Relaxed structures: CoGaSn

In CoGaSn, one Ga atom in 8 was replaced by Si or Cu. All runs used one cell of 24 atoms, in which the atoms and the lattice relaxed.

CoGaSn (F-43m), relaxed in LDA (VASP):
{"group": "F-43m", "cell": {"a": 5.802}, "sites": [["Co", "4a", 0, 0, 0], ["Ga", "4d", 0.25, 0.25, 0.75], ["Sn", "4c", 0.25, 0.25, 0.25]]}

CoGaSn (F-43m), relaxed in OFR2 (VASP):
{"group": "F-43m", "cell": {"a": 5.849}, "sites": [["Co", "4a", 0, 0, 0], ["Ga", "4d", 0.25, 0.25, 0.75], ["Sn", "4c", 0.25, 0.25, 0.25]]}

CoGaSn (F-43m), relaxed in HISS (our DFT code):
{"group": "F-43m", "cell": {"a": 5.821}, "sites": [["Co", "4a", 0, 0, 0], ["Ga", "4d", 0.25, 0.25, 0.75], ["Sn", "4c", 0.25, 0.25, 0.25]]}

Si substituting for Ga in CoGaSn (F-43m), 1 in 8, relaxed in r2SCAN (our DFT code):
{"group": "F-43m", "cell": {"a": 11.726}, "sites": [["Co", "16e", 0.1249, 0.1249, 0.1249], ["Co", "16e", 0.1294, 0.1294, 0.6294], ["Ga", "4c", 0.25, 0.25, 0.25], ["Ga", "24f", 0, 0, 0.2508], ["Si", "4d", 0.25, 0.25, 0.75], ["Sn", "4a", 0, 0, 0], ["Sn", "4b", 0, 0, 0.5], ["Sn", "24g", 0.0009, 0.25, 0.25]]}

Si substituting for Ga in CoGaSn (F-43m), 1 in 8, relaxed in PBEsol (our DFT code):
{"group": "F-43m", "cell": {"a": 11.682}, "sites": [["Co", "16e", 0.1248, 0.1248, 0.1248], ["Co", "16e", 0.1293, 0.1293, 0.6293], ["Ga", "4c", 0.25, 0.25, 0.25], ["Ga", "24f", 0, 0, 0.2508], ["Si", "4d", 0.25, 0.25, 0.75], ["Sn", "4a", 0, 0, 0], ["Sn", "4b", 0, 0, 0.5], ["Sn", "24g", 0.0009, 0.25, 0.25]]}

Si substituting for Ga in CoGaSn (F-43m), 1 in 8, relaxed in OFR2 (VASP):
{"group": "F-43m", "cell": {"a": 11.672}, "sites": [["Co", "16e", 0.1248, 0.1248, 0.1248], ["Co", "16e", 0.1292, 0.1292, 0.6292], ["Ga", "4c", 0.25, 0.25, 0.25], ["Ga", "24f", 0, 0, 0.2509], ["Si", "4d", 0.25, 0.25, 0.75], ["Sn", "4a", 0, 0, 0], ["Sn", "4b", 0, 0, 0.5], ["Sn", "24g", 0.001, 0.25, 0.25]]}

Si substituting for Ga in CoGaSn (F-43m), 1 in 8, relaxed in HSE06 (our DFT code):
{"group": "F-43m", "cell": {"a": 11.69}, "sites": [["Co", "16e", 0.125, 0.125, 0.125], ["Co", "16e", 0.1295, 0.1295, 0.6295], ["Ga", "4c", 0.25, 0.25, 0.25], ["Ga", "24f", 0, 0, 0.2508], ["Si", "4d", 0.25, 0.25, 0.75], ["Sn", "4a", 0, 0, 0], ["Sn", "4b", 0, 0, 0.5], ["Sn", "24g", 0.0006, 0.25, 0.25]]}

Si substituting for Ga in CoGaSn (F-43m), 1 in 8, relaxed in HISS (our DFT code):
{"group": "F-43m", "cell": {"a": 11.612}, "sites": [["Co", "16e", 0.125, 0.125, 0.125], ["Co", "16e", 0.1295, 0.1295, 0.6295], ["Ga", "4c", 0.25, 0.25, 0.25], ["Ga", "24f", 0, 0, 0.2509], ["Si", "4d", 0.25, 0.25, 0.75], ["Sn", "4a", 0, 0, 0], ["Sn", "4b", 0, 0, 0.5], ["Sn", "24g", 0.0007, 0.25, 0.25]]}

Si substituting for Ga in CoGaSn (F-43m), 1 in 8, relaxed in LDA (CP2K):
{"group": "F-43m", "cell": {"a": 11.58}, "sites": [["Co", "16e", 0.1248, 0.1248, 0.1248], ["Co", "16e", 0.1293, 0.1293, 0.6293], ["Ga", "4c", 0.25, 0.25, 0.25], ["Ga", "24f", 0, 0, 0.2509], ["Si", "4d", 0.25, 0.25, 0.75], ["Sn", "4a", 0, 0, 0], ["Sn", "4b", 0, 0, 0.5], ["Sn", "24g", 0.0011, 0.25, 0.25]]}

Cu substituting for Ga in CoGaSn (F-43m), 1 in 8, relaxed in r2SCAN (our DFT code):
{"group": "F-43m", "cell": {"a": 11.73}, "sites": [["Co", "16e", 0.1239, 0.1239, 0.6239], ["Co", "16e", 0.1253, 0.1253, 0.1253], ["Cu", "4d", 0.25, 0.25, 0.75], ["Ga", "4c", 0.25, 0.25, 0.25], ["Ga", "24f", 0, 0, 0.2497], ["Sn", "4a", 0, 0, 0], ["Sn", "4b", 0, 0, 0.5], ["Sn", "24g", 0.0032, 0.25, 0.75]]}

Cu substituting for Ga in CoGaSn (F-43m), 1 in 8, relaxed in PBEsol (our DFT code):
{"group": "F-43m", "cell": {"a": 11.683}, "sites": [["Co", "16e", 0.1236, 0.1236, 0.6236], ["Co", "16e", 0.1253, 0.1253, 0.1253], ["Cu", "4d", 0.25, 0.25, 0.75], ["Ga", "4c", 0.25, 0.25, 0.25], ["Ga", "24f", 0, 0, 0.2496], ["Sn", "4a", 0, 0, 0], ["Sn", "4b", 0, 0, 0.5], ["Sn", "24g", 0.0039, 0.25, 0.75]]}

Cu substituting for Ga in CoGaSn (F-43m), 1 in 8, relaxed in LDA (VASP):
{"group": "F-43m", "cell": {"a": 11.577}, "sites": [["Co", "16e", 0.1234, 0.1234, 0.6234], ["Co", "16e", 0.1254, 0.1254, 0.1254], ["Cu", "4d", 0.25, 0.25, 0.75], ["Ga", "4c", 0.25, 0.25, 0.25], ["Ga", "24f", 0, 0, 0.2495], ["Sn", "4a", 0, 0, 0], ["Sn", "4b", 0, 0, 0.5], ["Sn", "24g", 0.0042, 0.25, 0.75]]}

Cu substituting for Ga in CoGaSn (F-43m), 1 in 8, relaxed in OFR2 (VASP):
{"group": "F-43m", "cell": {"a": 11.674}, "sites": [["Co", "16e", 0.1237, 0.1237, 0.6237], ["Co", "16e", 0.1253, 0.1253, 0.1253], ["Cu", "4d", 0.25, 0.25, 0.75], ["Ga", "4c", 0.25, 0.25, 0.25], ["Ga", "24f", 0, 0, 0.2495], ["Sn", "4a", 0, 0, 0], ["Sn", "4b", 0, 0, 0.5], ["Sn", "24g", 0.0034, 0.25, 0.75]]}

Cu substituting for Ga in CoGaSn (F-43m), 1 in 8, relaxed in HSE06 (our DFT code):
{"group": "F-43m", "cell": {"a": 11.703}, "sites": [["Co", "16e", 0.1233, 0.1233, 0.6233], ["Co", "16e", 0.1251, 0.1251, 0.1251], ["Cu", "4d", 0.25, 0.25, 0.75], ["Ga", "4c", 0.25, 0.25, 0.25], ["Ga", "24f", 0, 0, 0.2495], ["Sn", "4a", 0, 0, 0], ["Sn", "4b", 0, 0, 0.5], ["Sn", "24g", 0.0028, 0.25, 0.75]]}

Cu substituting for Ga in CoGaSn (F-43m), 1 in 8, relaxed in HISS (our DFT code):
{"group": "F-43m", "cell": {"a": 11.629}, "sites": [["Co", "16e", 0.1231, 0.1231, 0.6231], ["Co", "16e", 0.1251, 0.1251, 0.1251], ["Cu", "4d", 0.25, 0.25, 0.75], ["Ga", "4c", 0.25, 0.25, 0.25], ["Ga", "24f", 0, 0, 0.2494], ["Sn", "4a", 0, 0, 0], ["Sn", "4b", 0, 0, 0.5], ["Sn", "24g", 0.0026, 0.25, 0.75]]}
